Relaxed structures: WSi2

A uniaxial stress strained WSi2 along [110]. Positive strain is tensile. The atoms and the rest of the lattice relaxed, so that the only stress is the imposed one.

WSi2 (I4/mmm), -2.4% uniaxial strain along [110], relaxed in PBEsol (VASP):
{"group": "Fmmm", "cell": {"a": 4.422, "b": 4.543, "c": 7.854}, "sites": [["Si", "8i", 0, 0, 0.3341], ["W", "4a", 0, 0, 0]]}

WSi2 (I4/mmm), -1.2% uniaxial strain along [110], relaxed in PBEsol (VASP):
{"group": "Fmmm", "cell": {"a": 4.477, "b": 4.537, "c": 7.836}, "sites": [["Si", "8i", 0, 0, 0.3343], ["W", "4a", 0, 0, 0]]}

WSi2 (I4/mmm), +1.2% uniaxial strain along [110], relaxed in PBEsol (VASP):
{"group": "Fmmm", "cell": {"a": 4.525, "b": 4.585, "c": 7.806}, "sites": [["Si", "8i", 0, 0, 0.3345], ["W", "4a", 0, 0, 0]]}

WSi2 (I4/mmm), +2.4% uniaxial strain along [110], relaxed in PBEsol (VASP):
{"group": "Fmmm", "cell": {"a": 4.519, "b": 4.64, "c": 7.793}, "sites": [["Si", "8i", 0, 0, 0.3346], ["W", "4a", 0, 0, 0]]}

WSi2 (I4/mmm), +2.4% uniaxial strain along [110], other dimensions held, relaxed in PBEsol (VASP):
{"group": "Fmmm", "cell": {"a": 4.531, "b": 4.64, "c": 7.82}, "sites": [["Si", "8i", 0, 0, 0.3347], ["W", "4a", 0, 0, 0]]}
